Relaxed structures: NaBa3N

One point defect at a time was put into NaBa3N: N vacancy; B interstitial. The perfect cell has 30 atoms. Its lattice was held, and the atoms relaxed.

NaBa3N (P63/mmc), relaxed in r2SCAN (VASP):
{"group": "P6_3/mmc", "cell": {"a": 8.516, "c": 6.93}, "sites": [["Ba", "6h", 0.1421, 0.2843, 0.75], ["N", "2a", 0, 0, 0], ["Na", "2c", "1/3", "2/3", 0.25]]}

NaBa3N (P63/mmc), relaxed in PBEsol (VASP):
{"group": "P6_3/mmc", "cell": {"a": 8.336, "c": 6.803}, "sites": [["Ba", "6h", 0.1434, 0.2868, 0.25], ["N", "2a", 0, 0, 0], ["Na", "2d", "1/3", "2/3", 0.75]]}

A neutral N vacancy in NaBa3N (P63/mmc), 30-atom cell, relaxed in r2SCAN (VASP):
{"group": "R-3", "cell": {"a": 14.75, "c": 20.79}, "sites": [["Ba", "18f", 0.0011, 0.8573, 0.2527], ["Ba", "18f", 0.0014, 0.8484, 0.9069], ["Ba", "18f", 0.0015, 0.1435, 0.4175], ["N", "3b", 0, 0, 0.5], ["N", "6c", 0, 0, 0.1641], ["N", "6c", 0, 0, 0.3334], ["Na", "18f", 0.0005, 0.6686, 0.0826]]}

A neutral N vacancy in NaBa3N (P63/mmc), 30-atom cell, relaxed in PBEsol (VASP):
{"group": "R-3", "cell": {"a": 14.439, "c": 20.41}, "sites": [["Ba", "18f", 0.001, 0.1443, 0.4172], ["Ba", "18f", 0.0011, 0.8563, 0.2515], ["Ba", "18f", 0.0014, 0.8477, 0.9086], ["N", "3b", 0, 0, 0.5], ["N", "6c", 0, 0, 0.1639], ["N", "6c", 0, 0, 0.3333], ["Na", "18f", 0.0006, 0.332, 0.9171]]}

A neutral B interstitial in NaBa3N (P63/mmc), 30-atom cell, relaxed in r2SCAN (VASP):
31
Lattice="8.5162 0 6.93 -4.2581 7.3752 6.93 -4.2581 -7.3752 6.93" pbc="T T T"
B 0.174 -0.107 3.375
N -0.926 0.519 3.68
Ba -1.981 -1.147 5.442
Ba -0.062 2.281 5.448
Ba 2.03 -1.15 5.468
N -4.252 -7.368 6.936
N 0.022 -0.034 6.998
Ba 6.488 1.143 8.346
Ba -2.221 -6.247 8.362
Ba -4.145 5.045 8.354
Na -4.242 -2.503 8.722
Na 4.328 -2.49 8.683
Ba 0.046 -2.124 8.744
Ba 1.812 1.038 8.738
Na 0.032 4.938 8.72
Ba -1.8 0.994 8.759
N 0.021 -0.033 10.45
Ba 4.276 -5.285 12.047
Na -0.079 -4.962 12.004
Ba -6.627 -1.03 12.012
Na -4.212 2.536 12.046
Na 4.277 2.423 12.085
Ba 2.505 6.28 12.058
Ba 1.818 -1.121 12.164
Ba -1.82 -1.032 12.17
Ba 0.075 2.082 12.16
N 0.032 -0.009 13.874
Ba -0.008 -2.104 15.572
Ba 1.889 1.014 15.554
Ba -1.763 1.082 15.573
N 0.055 -0.004 17.306

A neutral B interstitial in NaBa3N (P63/mmc), 30-atom cell, relaxed in PBEsol (VASP):
31
Lattice="8.3364 0 6.8034 -4.1682 7.2195 6.8034 -4.1682 -7.2195 6.8034" pbc="T T T"
B 0.155 -0.079 3.326
N -0.977 0.539 3.611
Ba -1.946 -1.144 5.319
Ba 1.999 -1.126 5.318
Ba -0.048 2.25 5.327
N 0.018 -0.03 6.87
Ba -2.167 -6.107 8.241
Ba 6.317 1.14 8.181
Ba -4.071 4.937 8.246
Na 4.238 -2.437 8.522
Na -4.154 -2.455 8.555
Ba 0.058 -2.095 8.566
Ba -1.768 0.979 8.575
Ba 1.796 1.014 8.563
Na 0.035 4.826 8.562
N 0.032 -0.036 10.256
Ba 4.196 -5.168 11.844
Na -0.086 -4.864 11.778
Ba -6.471 -1.022 11.82
Na -4.118 2.469 11.837
Ba 1.805 -1.104 11.943
Ba -1.783 -1.023 11.943
Ba 0.076 2.054 11.931
Na 4.191 2.386 11.873
Ba 2.449 6.127 11.857
N 4.155 -7.206 13.61
N 0.039 -0.008 13.62
Ba 0.004 -2.08 15.295
Ba 1.867 1.001 15.278
Ba -1.736 1.056 15.299
N 0.064 -0.015 16.989
